Relaxed structures: SrTeF6

In SrTeF6, a fraction x of the F atoms was replaced by H. Every composition used one cell of 8 atoms with 6 of these sites, and the atoms and the lattice relaxed.

SrTeH2F4 (P-1), unstable to distortion according to a learned potential, relaxed in r2SCAN (GPAW):
{"group": "P-1", "cell": {"a": 6.218, "b": 6.248, "c": 6.34, "alpha": 119.34, "beta": 90.19, "gamma": 119.8}, "sites": [["F", "2i", 0.2545, 0.5364, 0.2855], ["F", "2i", 0.3084, 0.0262, 0.77], ["H", "2i", 0.2486, 0.0014, 0.3032], ["Sr", "1a", 0, 0, 0], ["Te", "1f", 0.5, 0, 0.5]]}

SrTeH6 (C2/m), unstable to distortion according to a learned potential, relaxed in r2SCAN (GPAW):
{"group": "C2/m", "cell": {"a": 10.691, "b": 6.179, "c": 6.173, "beta": 125.22}, "sites": [["H", "4i", 0.2203, 0.5, 0.7181], ["H", "8j", 0.0011, 0.2797, 0.7214], ["Sr", "2a", 0, 0, 0], ["Te", "2d", 0, 0.5, 0.5]]}
